Relaxed structures: In3Ga3PAs5

The amount of Ge in In3Ga3PAs5 was varied, by putting it in place of one Ga atom (site 2 of 3) in cells of 36 and 24 atoms. In each cell the atoms and the lattice relaxed.

In3Ga3PAs5 (Cm), relaxed in r2SCAN+D3(BJ)-ATM:
{"group": "Cm", "cell": {"a": 15.314, "b": 4.1, "c": 9.852, "beta": 105.89}, "sites": [["As", "2a", 0.0131, 0, 0.6543], ["As", "2a", 0.0632, 0, 0.2715], ["As", "2a", 0.177, 0.5, 0.9754], ["As", "2a", 0.2372, 0.5, 0.6153], ["As", "2a", 0.355, 0, 0.3238], ["Ga", "2a", 0.1081, 0.5, 0.7211], ["Ga", "2a", 0.3906, 0.5, 0.7778], ["Ga", "2a", 0.4457, 0.5, 0.3969], ["In", "2a", 0.0502, 0.5, 0.1062], ["In", "2a", 0.2244, 0, 0.4492], ["In", "2a", 0.2835, 0, 0.0467], ["P", "2a", 0.4031, 0, 0.9107]]}

Ge substituting for Ga (site 2 of 3) in In3Ga3PAs5 (Cm), 11.1% Ge, relaxed in r2SCAN (doubtful: the k-mesh, or the interpolation on it, may be too coarse):
36
Lattice="7.6869 6.2268 0.0133 -7.6869 6.2268 -0.0133 -2.6621 0 9.5137" pbc="T T T"
In 4.225 4.151 0.446
In -3.47 6.235 0.41
In 4.217 8.294 0.423
In 0.458 2.061 1.024
In 0.458 6.241 1.024
In 0.485 10.378 1.012
As 0.253 4.151 2.601
As -7.424 6.218 2.575
As 0.263 8.311 2.588
As -3.073 2.026 3.06
As -3.073 6.276 3.06
As -3.101 10.378 3.07
Ge -1.932 4.151 3.767
Ga 5.801 6.194 3.792
Ga -1.886 8.335 3.778
In 2.256 4.151 4.318
In -5.427 6.231 4.271
In 2.26 8.298 4.284
As -5.665 4.151 5.831
As 2.02 6.235 5.867
As -5.667 8.294 5.853
As -1.514 4.151 6.238
As -9.221 6.218 6.214
As -1.534 8.312 6.227
Ga -0.255 2.05 6.858
Ga -0.255 6.252 6.858
Ga -0.253 10.378 6.858
Ga -3.764 4.151 7.396
Ga 3.938 6.224 7.421
Ga -3.749 8.306 7.407
P -3.911 2.078 8.654
P -3.911 6.224 8.654
P -3.913 10.378 8.665
As -7.557 4.151 9.269
As 0.109 6.213 9.287
As -7.578 8.316 9.274

Ge substituting for Ga (site 2 of 3) in In3Ga3PAs5 (Cm), 11.1% Ge, relaxed in PBEsol (doubtful: the k-mesh, or the interpolation on it, may be too coarse):
36
Lattice="7.6565 6.2064 0.0222 -7.6565 6.2064 -0.0222 -2.6405 0 9.4858" pbc="T T T"
In -3.451 6.207 0.399
In 4.206 8.274 0.421
In 4.217 4.138 0.451
In 0.46 2.056 1.016
In 0.46 6.219 1.016
In 0.476 10.344 1.011
As 0.259 4.138 2.589
As -7.392 6.2 2.557
As 0.265 8.282 2.579
As -3.059 2.034 3.042
As -3.059 6.241 3.042
As -3.078 10.344 3.056
Ge -1.914 4.138 3.767
Ga 5.782 6.183 3.799
Ga -1.874 8.299 3.777
In 2.254 4.138 4.309
In -5.403 6.203 4.255
In 2.253 8.278 4.277
As -5.641 4.138 5.817
As -5.637 8.264 5.828
As 2.019 6.217 5.85
As -1.502 4.138 6.227
As -9.182 6.201 6.19
As -1.525 8.281 6.213
Ga -0.253 2.043 6.836
Ga -0.253 6.232 6.836
Ga -0.26 10.344 6.841
Ga -3.743 4.138 7.376
Ga 3.924 6.205 7.41
Ga -3.733 8.276 7.388
P -3.88 2.072 8.625
P -3.88 6.203 8.625
P -3.883 10.344 8.634
As -7.519 4.138 9.236
As -7.527 8.289 9.241
As 0.13 6.193 9.263

Ge substituting for Ga (site 2 of 3) in In3Ga3PAs5 (Cm), 11.1% Ge, relaxed in r2SCAN+D3(BJ)-ATM (doubtful: the k-mesh, or the interpolation on it, may be too coarse):
36
Lattice="7.6575 6.2019 0.0117 -7.6575 6.2019 -0.0117 -2.6538 0 9.4744" pbc="T T T"
In 4.21 4.135 0.443
In -3.455 6.212 0.408
In 4.202 8.26 0.42
In 0.456 2.054 1.021
In 0.456 6.215 1.021
In 0.484 10.336 1.008
As 0.25 4.135 2.593
As -7.397 6.193 2.567
As 0.26 8.279 2.579
As -3.061 2.016 3.047
As -3.061 6.254 3.047
As -3.09 10.336 3.057
Ge -1.929 4.135 3.752
Ga 5.777 6.168 3.776
Ga -1.88 8.303 3.764
In 2.246 4.135 4.299
In -5.405 6.207 4.252
In 2.253 8.264 4.264
As -5.645 4.135 5.808
As 2.01 6.211 5.843
As -5.648 8.26 5.832
As -1.511 4.135 6.213
As -9.188 6.192 6.19
As -1.53 8.279 6.202
Ga -0.257 2.042 6.827
Ga -0.257 6.227 6.827
Ga -0.253 10.336 6.828
Ga -3.75 4.135 7.366
Ga 3.923 6.199 7.389
Ga -3.735 8.272 7.377
P -3.897 2.07 8.617
P -3.897 6.199 8.617
P -3.898 10.336 8.628
As -7.528 4.135 9.231
As 0.105 6.188 9.248
As -7.552 8.283 9.236

Ge substituting for Ga (site 2 of 3) in In3Ga3PAs5 (Cm), 11.1% Ge, relaxed in HSE06 (doubtful: differences from other cells or methods may come from unequal k-meshes, smearings or other settings):
36
Lattice="7.6858 6.2381 0.0098 -7.6858 6.2381 -0.0098 -2.6661 0 9.5088" pbc="T T T"
In 4.217 4.159 0.449
In -3.47 6.254 0.422
In 4.215 8.302 0.432
In 0.462 2.071 1.022
In 0.462 6.247 1.022
In 0.49 10.397 1.008
As 0.255 4.159 2.59
As -7.422 6.23 2.566
As 0.263 8.326 2.576
As -3.08 2.012 3.062
As -3.08 6.305 3.062
As -3.102 10.397 3.071
Ge -1.945 4.159 3.762
Ga 5.796 6.2 3.781
Ga -1.89 8.356 3.771
In 2.253 4.159 4.302
In -5.429 6.251 4.263
In 2.257 8.305 4.273
As -5.66 4.159 5.814
As -5.671 8.313 5.841
As 2.015 6.242 5.851
As -1.521 4.159 6.245
As -9.218 6.228 6.216
As -1.532 8.328 6.226
Ga -0.259 2.061 6.858
Ga -0.259 6.256 6.858
Ga -0.248 10.397 6.86
Ga -3.764 4.159 7.399
Ga 3.933 6.234 7.414
Ga -3.753 8.322 7.404
P -3.921 2.079 8.658
P -3.921 6.239 8.658
P -3.922 10.397 8.668
As -7.547 4.159 9.277
As 0.108 6.227 9.286
As -7.578 8.328 9.277

Ge substituting for Ga (site 2 of 3) in In3Ga3PAs5 (Cm), 16.7% Ge, relaxed in r2SCAN (doubtful: the k-mesh, or the interpolation on it, may be too coarse):
24
Lattice="7.6677 -2.094 0.0027 0.0006 -8.3737 -0.0005 2.668 4.1862 -9.4595" pbc="T T T"
In 6.875 -4.18 -9.047
In 6.878 -0.006 -9.033
In 3.125 -2.086 -8.454
In 3.119 2.081 -8.442
As 2.907 -4.185 -6.89
As 2.94 -0.008 -6.895
As 7.26 -4.117 -6.394
As 7.286 -0.069 -6.387
Ge 8.378 -6.274 -5.727
Ga 8.48 -2.101 -5.683
In 4.912 -4.175 -5.175
In 4.932 -0.015 -5.196
As 4.678 -6.288 -3.665
As 4.673 -2.089 -3.636
As 1.145 -4.182 -3.261
As 1.137 -0.004 -3.249
Ga 2.402 -6.294 -2.66
Ga 2.402 -2.077 -2.638
Ga 6.574 -6.28 -2.093
Ga 6.583 -2.096 -2.08
P 6.416 -8.373 -0.868
P 6.415 -4.189 -0.863
As 2.774 -6.275 -0.234
As 2.778 -2.095 -0.209

Ge substituting for Ga (site 2 of 3) in In3Ga3PAs5 (Cm), 16.7% Ge, relaxed in PBEsol (doubtful: the k-mesh, or the interpolation on it, may be too coarse):
24
Lattice="7.64 -2.0886 0.0047 0.0007 -8.3515 -0.0004 2.6559 4.1751 -9.4232" pbc="T T T"
In 6.849 -4.168 -9.019
In 6.852 -0.003 -9
In 3.106 -2.083 -8.419
In 3.099 2.076 -8.407
As 2.897 -4.174 -6.862
As 2.931 -0.009 -6.867
As 7.234 -4.106 -6.376
As 7.263 -0.068 -6.366
Ge 8.34 -6.256 -5.701
Ga 8.449 -2.097 -5.654
In 4.897 -4.166 -5.156
In 4.919 -0.016 -5.177
As 4.661 -6.272 -3.651
As 4.657 -2.084 -3.622
As 1.139 -4.169 -3.244
As 1.132 -0.003 -3.229
Ga 2.39 -6.275 -2.652
Ga 2.39 -2.072 -2.629
Ga 6.55 -6.263 -2.08
Ga 6.558 -2.091 -2.066
P 6.395 -8.352 -0.866
P 6.393 -4.179 -0.86
As 2.763 -6.256 -0.229
As 2.765 -2.09 -0.205

Ge substituting for Ga (site 2 of 3) in In3Ga3PAs5 (Cm), 16.7% Ge, relaxed in r2SCAN+D3(BJ)-ATM (doubtful: the k-mesh, or the interpolation on it, may be too coarse):
24
Lattice="7.6366 -2.0866 0.0009 0.0005 -8.3442 -0.0005 2.6595 4.1714 -9.4188" pbc="T T T"
In 6.851 -4.164 -9.01
In 6.854 -0.005 -8.994
In 3.114 -2.079 -8.418
In 3.108 2.074 -8.405
As 2.894 -4.17 -6.86
As 2.929 -0.008 -6.865
As 7.233 -4.102 -6.368
As 7.26 -0.069 -6.36
Ge 8.342 -6.251 -5.703
Ga 8.447 -2.095 -5.658
In 4.893 -4.161 -5.155
In 4.914 -0.016 -5.175
As 4.659 -6.266 -3.651
As 4.654 -2.082 -3.62
As 1.14 -4.167 -3.247
As 1.133 -0.004 -3.233
Ga 2.392 -6.271 -2.652
Ga 2.391 -2.07 -2.627
Ga 6.549 -6.258 -2.086
Ga 6.558 -2.089 -2.072
P 6.391 -8.344 -0.869
P 6.39 -4.175 -0.863
As 2.763 -6.253 -0.233
As 2.767 -2.088 -0.207

Ge substituting for Ga (site 2 of 3) in In3Ga3PAs5 (Cm), 16.7% Ge, relaxed in HSE06 (doubtful: differences from other cells or methods may come from unequal k-meshes, smearings or other settings):
24
Lattice="7.6817 -2.0902 0.0105 0.0028 -8.3504 0.0001 2.6622 4.1745 -9.501" pbc="T T T"
In 6.875 -4.167 -9.073
In 6.879 -0.012 -9.069
In 3.132 -2.079 -8.486
In 3.128 2.078 -8.481
As 2.924 -4.173 -6.922
As 2.934 -0.003 -6.926
As 7.252 -4.117 -6.429
As 7.271 -0.063 -6.426
Ge 8.403 -6.26 -5.74
Ga 8.474 -2.096 -5.714
In 4.914 -4.159 -5.2
In 4.924 -0.016 -5.223
As 4.69 -6.269 -3.679
As 4.678 -2.081 -3.649
As 1.147 -4.177 -3.268
As 1.131 -0.005 -3.276
Ga 2.41 -6.279 -2.665
Ga 2.405 -2.075 -2.639
Ga 6.589 -6.266 -2.089
Ga 6.592 -2.088 -2.081
P 6.431 -8.351 -0.841
P 6.431 -4.178 -0.842
As 2.779 -6.263 -0.235
As 2.788 -2.092 -0.208
